Relaxed structures: HfSnSi2O8

In HfSnSi2O8, every Sn atom was replaced by Ti or Ge. Each began in the structure of HfSnSi2O8, and the atoms and the lattice relaxed within its symmetry.

HfTiSi2O8 (I-4m2), held on the lattice of HfSnSi2O8, relaxed in PBE (GPAW):
{"group": "I-4m2", "cell": {"a": 6.626, "c": 6.066}, "sites": [["Hf", "2a", 0, 0, 0], ["O", "8i", 0, 0.1883, 0.6829], ["O", "8i", 0, 0.318, 0.0631], ["Si", "2b", 0, 0, 0.5], ["Si", "2c", 0, 0.5, 0.25], ["Ti", "2d", 0, 0.5, 0.75]]}
